Relaxed structures: YCd3

In YCd3, every Cd atom was replaced by Li, Al or Sn. Each began in the structure of YCd3, and the atoms and the lattice relaxed within its symmetry.

YCd3 (Fm-3m), relaxed in PW91 (VASP):
{"group": "Fm-3m", "cell": {"a": 7.189}, "sites": [["Cd", "4b", 0, 0, 0.5], ["Cd", "8c", 0.25, 0.25, 0.25], ["Y", "4a", 0, 0, 0]]}

YCd3 (Fm-3m), relaxed in rev-vdW-DF2 (CP2K):
{"group": "Fm-3m", "cell": {"a": 7.153}, "sites": [["Cd", "4b", 0, 0, 0.5], ["Cd", "8c", 0.25, 0.25, 0.25], ["Y", "4a", 0, 0, 0]]}

YLi3 (Fm-3m), unstable to distortion according to a learned potential, relaxed in PBEsol (our DFT code):
{"group": "Fm-3m", "cell": {"a": 7.137}, "sites": [["Li", "4b", 0, 0, 0.5], ["Li", "8c", 0.25, 0.25, 0.25], ["Y", "4a", 0, 0, 0]]}

YLi3 (Fm-3m), unstable to distortion according to a learned potential, relaxed in PW91 (VASP):
{"group": "Fm-3m", "cell": {"a": 7.193}, "sites": [["Li", "4b", 0, 0, 0.5], ["Li", "8c", 0.25, 0.25, 0.25], ["Y", "4a", 0, 0, 0]]}

YLi3 (Fm-3m), unstable to distortion according to a learned potential, relaxed in r2SCAN (our DFT code):
{"group": "Fm-3m", "cell": {"a": 7.233}, "sites": [["Li", "4b", 0, 0, 0.5], ["Li", "8c", 0.25, 0.25, 0.25], ["Y", "4a", 0, 0, 0]]}

YLi3 (Fm-3m), unstable to distortion according to a learned potential, relaxed in rev-vdW-DF2 (CP2K):
{"group": "Fm-3m", "cell": {"a": 7.213}, "sites": [["Li", "4b", 0, 0, 0.5], ["Li", "8c", 0.25, 0.25, 0.25], ["Y", "4a", 0, 0, 0]]}

YAl3 (Fm-3m), unstable to distortion according to a learned potential, relaxed in PBEsol (our DFT code):
{"group": "Fm-3m", "cell": {"a": 6.787}, "sites": [["Al", "4b", 0, 0, 0.5], ["Al", "8c", 0.25, 0.25, 0.25], ["Y", "4a", 0, 0, 0]]}

YAl3 (Fm-3m), unstable to distortion according to a learned potential, relaxed in PW91 (VASP):
{"group": "Fm-3m", "cell": {"a": 6.871}, "sites": [["Al", "4b", 0, 0, 0.5], ["Al", "8c", 0.25, 0.25, 0.25], ["Y", "4a", 0, 0, 0]]}

YAl3 (Fm-3m), unstable to distortion according to a learned potential, relaxed in r2SCAN (our DFT code):
{"group": "Fm-3m", "cell": {"a": 6.815}, "sites": [["Al", "4b", 0, 0, 0.5], ["Al", "8c", 0.25, 0.25, 0.25], ["Y", "4a", 0, 0, 0]]}

YAl3 (Fm-3m), unstable to distortion according to a learned potential, relaxed in rev-vdW-DF2 (CP2K):
{"group": "Fm-3m", "cell": {"a": 6.87}, "sites": [["Al", "4b", 0, 0, 0.5], ["Al", "8c", 0.25, 0.25, 0.25], ["Y", "4a", 0, 0, 0]]}

YSn3 (Fm-3m), unstable to distortion according to a learned potential, relaxed in PBEsol (our DFT code):
{"group": "Fm-3m", "cell": {"a": 7.526}, "sites": [["Sn", "4b", 0, 0, 0.5], ["Sn", "8c", 0.25, 0.25, 0.25], ["Y", "4a", 0, 0, 0]]}

YSn3 (Fm-3m), unstable to distortion according to a learned potential, relaxed in PW91 (VASP):
{"group": "Fm-3m", "cell": {"a": 7.655}, "sites": [["Sn", "4b", 0, 0, 0.5], ["Sn", "8c", 0.25, 0.25, 0.25], ["Y", "4a", 0, 0, 0]]}

YSn3 (Fm-3m), unstable to distortion according to a learned potential, relaxed in r2SCAN (our DFT code):
{"group": "Fm-3m", "cell": {"a": 7.609}, "sites": [["Sn", "4b", 0, 0, 0.5], ["Sn", "8c", 0.25, 0.25, 0.25], ["Y", "4a", 0, 0, 0]]}

YSn3 (Fm-3m), unstable to distortion according to a learned potential, relaxed in rev-vdW-DF2 (CP2K):
{"group": "Fm-3m", "cell": {"a": 7.726}, "sites": [["Sn", "4b", 0, 0, 0.5], ["Sn", "8c", 0.25, 0.25, 0.25], ["Y", "4a", 0, 0, 0]]}

YSn3 (Fm-3m), held on the lattice of YCd3, relaxed in PBEsol (our DFT code):
{"group": "Fm-3m", "cell": {"a": 7.047}, "sites": [["Sn", "4b", 0, 0, 0.5], ["Sn", "8c", 0.25, 0.25, 0.25], ["Y", "4a", 0, 0, 0]]}

YSn3 (Fm-3m), held on the lattice of YCd3, relaxed in PW91 (VASP):
{"group": "Fm-3m", "cell": {"a": 7.189}, "sites": [["Sn", "4b", 0, 0, 0.5], ["Sn", "8c", 0.25, 0.25, 0.25], ["Y", "4a", 0, 0, 0]]}

YSn3 (Fm-3m), held on the lattice of YCd3, relaxed in r2SCAN (our DFT code):
{"group": "Fm-3m", "cell": {"a": 7.13}, "sites": [["Sn", "4b", 0, 0, 0.5], ["Sn", "8c", 0.25, 0.25, 0.25], ["Y", "4a", 0, 0, 0]]}

YSn3 (Fm-3m), held on the lattice of YCd3, relaxed in rev-vdW-DF2 (CP2K):
{"group": "Fm-3m", "cell": {"a": 7.153}, "sites": [["Sn", "4b", 0, 0, 0.5], ["Sn", "8c", 0.25, 0.25, 0.25], ["Y", "4a", 0, 0, 0]]}
